Monoclinic NbW2Mo from first principles

This crystal was built from TaW2Mo (P2/m; itself made from Mo by substitution) by replacing Ta by Nb.

How was it computed?
The geometry is from PBEsol (VASP, 450 eV cutoff) under symmetry constraints. Values from the machine-learned potential PET-OMat-S follow a separate relaxation.

Computing times, on virtual CPUs of a shared server
Method | k-points | One run
PBEsol (VASP) | 13×8×7 | not given
rSCAN (GPAW) | 13×8×7 | 1.9 min on 8 CPUs
PET-OMat-S | n/a | under 1 s on 1 CPU
One run is the wall time to compute the 4-atom cell from scratch, at fixed geometry with those k-points, plus any analysis of its bands, orbitals and charges, which differs between methods.

The density of states is a broadened average over interpolated bands, and can be 20% or more from the value at the Fermi level itself. The Fermi velocity is from interpolated bands, which at times puts it 10 to 20% too low.

Where are the atoms?
The crystal is monoclinic (P2/m). Its primitive cell in JSON:
{"lattice_angstrom": [[-2.7519, 0.0, 0.001], [0.0, -4.4948, 0.0], [0.934, 0.0, 5.1664]], "species": ["Mo", "Nb", "W", "W"], "fractional": [[0.0, 0.0, 0.0], [0.5, 0.0, 0.5], [0.7537, 0.5, 0.2487], [0.2463, 0.5, 0.7513]]}

What does the calculation predict?
Property | PBEsol | PET-OMat-S
Formation energy (eV/atom) | −0.068 | −0.052
Volume per atom (Å³) | 15.98 | 16.52
Bulk modulus (GPa) | n/a | 255
Density of states at E_F (states/eV per atom) | 0.41 | n/a
Highest phonon at Γ (cm⁻¹) | 263 | 259
Mean Fermi velocity (10⁵ m/s) | 7.5 | n/a

It has no band gap in PBEsol, and the states at the Fermi level are mainly W d and Mo d.

What is known of its stability?
At 0 K, PBEsol finds no imaginary vibration at the zone centre.